Crystal record: Al2Ga2Sb3Bi (Pmm2)

This crystal was built from Ga4Sb3Bi (Pmm2; itself made from GaSb by substitution) by replacing 50% of the Ga by Al in an ordered pattern.

Method
PBEsol: plane-wave DFT (VASP), gave the structure
HSE06: hybrid DFT (VASP), at the PBEsol geometry
PET-MAD-S 1.6: machine-learned potential, relaxed for itself

Computing times, on virtual CPUs of a shared server
Method | k-points | One run
PBEsol (VASP) | 6×3×4 | 97 s on 1 CPU
r2SCAN (VASP) | 6×3×4 | 2.9 min on 2 CPUs
HSE06 (VASP) | 3×2×2 | 5.7 min on 2 CPUs
PET-MAD-S 1.6 | n/a | under 1 s on 1 CPU
One run is the wall time to compute the 8-atom cell from scratch, at fixed geometry with those k-points, plus any analysis of its bands, orbitals and charges, which differs between methods.

Spin-orbit coupling is left out of the properties listed below, though the crystal holds Bi.

Structure
data_Al2Ga2Sb3Bi
_symmetry_space_group_name_H-M 'Pmm2'
_symmetry_Int_Tables_number 25
_cell_length_a 4.381
_cell_length_b 8.771
_cell_length_c 6.168
_cell_angle_alpha 90
_cell_angle_beta 90
_cell_angle_gamma 90
loop_
_atom_site_label
_atom_site_fract_x
_atom_site_fract_y
_atom_site_fract_z
Al1 0 0 0.9899
Ga1 0.5 0.2553 0.5035
Al2 0 0.5 0.0031
Sb1 0 0.253 0.7486
Sb2 0.5 0.5 0.2513
Bi1 0.5 0 0.2515

Properties
Property | PBEsol | HSE06 | PET-MAD-S 1.6
Band gap (eV) | 0.08 | 0.78 | n/a
Formation energy (eV/atom) | −0.055 | n/a | −0.183
Volume per atom (Å³) | 29.63 | n/a | 29.95
Bulk modulus (GPa) | 49 | n/a | 48

The PBEsol gap is so narrow that the bands may be crossed or inverted.

Stability
At 0 K, PBEsol finds no imaginary vibration at the zone centre, though local-orbital PBE+D3(BJ) in the program CP2K finds it unstable, with imaginary vibration at the zone centre (down to 35i cm⁻¹). Its PBEsol energy of mixing from Ga4Sb3Bi and Al4Sb3Bi in the Pmm2 structure is +5 meV/atom.